Rb2KNiF6 (P-1)

The starting structure is Materials Project mp-555464.

Method
VASP relaxed the atoms and the lattice in PBE+U, with PBE PAW potentials (F, K_sv, Ni_pv, Rb_sv), a 520 eV cutoff, Gaussian smearing of 0.05 eV, U = 6.2 eV on Ni d and 5×5×5 k-points along the computed cell's own vectors. r2SCAN was run once at that geometry, with no U, from the same starting spins. The spins are collinear and spin–orbit coupling is left out, so no moment has an orbital part. An atom's moment is the part within a sphere round it, so the atoms' moments needn't add up to the cell's. In a test, such moments on V to Ni lay typically 0.2 to 0.4 μB from measured ordered moments. In a test, a search of spin orders like the one below ended with antiparallel spins for three in four known antiferromagnets, and with parallel ones for seven in eight ferromagnets.

Computing times, on virtual CPUs of a shared Intel Xeon server
Method | k-points | Work | Runs | Total CPU time
PBE+U (VASP) | 5×5×5 | 1 cell of 10 atoms, relaxed | 36 | 22 h
r2SCAN (VASP) | 5×5×5 | 1 cell of 10 atoms, fixed geometry | 1 | 2 h
A total includes any relaxation, mostly from another method's geometry, and further runs for band edges, spin states, other properties or references, whose cells and meshes can differ.

The PBE+U formation energy is against the pure elements, each relaxed by the same method but with no U on Ni. It includes the fitted corrections of Wang et al. (2021) that the Materials Project uses: −0.462 eV for each F and −2.541 eV for each Ni. In a test on known compounds, such values lay typically 0.05 eV per atom from measured enthalpies, and over 0.18 in one case of ten. It doesn't show whether the crystal is stable against other compounds.

Structure
The crystal is triclinic, P-1 (No. 2), with a = 6.260 Å, b = 6.280 Å, c = 6.285 Å, α = 60.9°, β = 60.9°, γ = 60.5°. These and the sites are of the conventional cell, and the computed one has 10 atoms.

Element | Site | Position | Spin moment in PBE+U (μB) | Spin moment in r2SCAN (μB)
F | 2i | 0.7739, 0.2561, 0.1711 | 0.10 | 0.12
F | 2i | 0.1667, 0.8002, 0.2599 | 0.10 | 0.12
F | 2i | 0.2452, 0.1831, 0.7968 | 0.10 | 0.12
K | 1h | 1/2, 1/2, 1/2 | 0.01 | 0.01
Ni | 1a | 0, 0, 0 | 2.33 | 2.21
Rb | 2i | 0.2495, 0.2485, 0.2466 | 0.00 | 0.00

Results
Property | Method and value
Net spin moment of the 10-atom cell | PBE+U gives 3.00 μB, r2SCAN gives 3.00 μB
Formation energy | PBE+U gives −2.662 eV/atom
Volume | PBE+U gives 17.76 Å³ per atom

In PBE+U the state given has parallel spins, and a gap at the computed k-points. Its spins started with sizes of 3 μB on Ni. The crystal was first relaxed from a start with parallel spins, and two other patterns of signs were then tried at that geometry. The first state was taken further. The nearest other had antiparallel spins that cancel, and lay 2 meV per atom of Ni above it. So small a difference leaves the true order open. While the symmetry was kept, the lowest of these states had partly filled d levels and no gap. So it was relaxed again with no symmetry, which lets the d orbitals fill otherwise. That lowered it by 42 meV per atom, and gave the structure and values here. The orders weren't compared again. Any distortions of under 0.02 Å were then averaged out. The crystal started in the space group Fm-3m and ended in P-1. That change may belong to this one state at 0 K, and need not be seen in a sample.